Relaxed structures: SnSi3

Biaxial strain was applied to SnSi3 in the (110) plane. Positive strain is tensile. Indices refer to the conventional cell of the ordered crystal (P-4m2). On the cubic axes of the simpler crystal in which Sn and Si aren't told apart, (110) is of the type {100}. The atoms and the rest of the lattice relaxed, so that the only stress is the imposed one.

SnSi3 (P-4m2), -1% biaxial strain in the (110) plane, relaxed in PBE (GPAW):
{"group": "C222", "cell": {"a": 5.688, "b": 5.791, "c": 5.732}, "sites": [["Si", "2a", 0, 0, 0], ["Si", "4k", 0.25, 0.25, 0.2248], ["Sn", "2c", 0, 0.5, 0.5]]}

SnSi3 (P-4m2), +1% biaxial strain in the (110) plane, relaxed in PBE (GPAW):
{"group": "C222", "cell": {"a": 5.699, "b": 5.803, "c": 5.848}, "sites": [["Si", "2d", 0, 0, 0.5], ["Si", "4k", 0.25, 0.25, 0.2747], ["Sn", "2b", 0, 0.5, 0]]}

SnSi3 (P-4m2), +2% biaxial strain in the (110) plane, relaxed in PBE (GPAW):
{"group": "C222", "cell": {"a": 5.653, "b": 5.86, "c": 5.906}, "sites": [["Si", "2d", 0, 0, 0.5], ["Si", "4k", 0.25, 0.25, 0.2746], ["Sn", "2b", 0, 0.5, 0]]}

SnSi3 (P-4m2), +2% biaxial strain in the (110) plane, other dimensions held, relaxed in PBE (GPAW):
{"group": "C222", "cell": {"a": 5.745, "b": 5.86, "c": 5.906}, "sites": [["Si", "2d", 0, 0, 0.5], ["Si", "4k", 0.25, 0.25, 0.2744], ["Sn", "2b", 0, 0.5, 0]]}
